Relaxed structures: MoVS2Se2

One point defect at a time was put into MoVS2Se2: Se vacancy (next to 3 Mo); S-on-Se antisite (next to 3 Mo). The perfect cell has 24 atoms. Its lattice was held, and the atoms relaxed.

MoVS2Se2 (P3m1), spin-polarized, relaxed in PBE+D3(BJ) (GPAW):
{"group": "P3m1", "cell": {"a": 3.22, "c": 12.08}, "sites": [["Mo", "1a", 0, 0, 0.7329], ["S", "1b", "1/3", "2/3", 0.3857], ["S", "1c", "2/3", "1/3", 0.6072], ["Se", "1b", "1/3", "2/3", 0.1313], ["Se", "1c", "2/3", "1/3", 0.8743], ["V", "1a", 0, 0, 0.2687]]}

A neutral Se vacancy (next to 3 Mo) in MoVS2Se2 (P3m1), 24-atom cell, spin-polarized, relaxed in PBE+D3(BJ) (GPAW):
{"group": "P3m1", "cell": {"a": 6.44, "c": 12.08}, "sites": [["Mo", "1b", "1/3", "2/3", 0.2657], ["Mo", "3d", 0.3253, 0.1627, 0.2653], ["S", "1a", 0, 0, 0.3914], ["S", "1c", "2/3", "1/3", 0.616], ["S", "3d", 0.1671, 0.3341, 0.6159], ["S", "3d", 0.5034, 0.0067, 0.3902], ["Se", "1c", "2/3", "1/3", 0.87], ["Se", "3d", 0.0012, 0.5006, 0.1239], ["Se", "3d", 0.166, 0.3319, 0.8709], ["V", "1b", "1/3", "2/3", 0.7338], ["V", "3d", 0.3329, 0.1664, 0.7329]]}

A neutral S-on-Se antisite (next to 3 Mo) in MoVS2Se2 (P3m1), 24-atom cell, spin-polarized, relaxed in PBE+D3(BJ) (GPAW):
{"group": "P3m1", "cell": {"a": 6.44, "c": 12.08}, "sites": [["Mo", "1b", "1/3", "2/3", 0.2651], ["Mo", "3d", 0.3304, 0.1652, 0.2651], ["S", "1a", 0, 0, 0.1373], ["S", "1a", 0, 0, 0.3932], ["S", "1c", "2/3", "1/3", 0.6147], ["S", "3d", 0.1669, 0.3339, 0.6151], ["S", "3d", 0.5001, 0.0002, 0.3905], ["Se", "1c", "2/3", "1/3", 0.869], ["Se", "3d", 0.1661, 0.3323, 0.8698], ["Se", "3d", 0.5001, 0.0002, 0.1236], ["V", "1b", "1/3", "2/3", 0.7328], ["V", "3d", 0.3333, 0.1666, 0.7319]]}
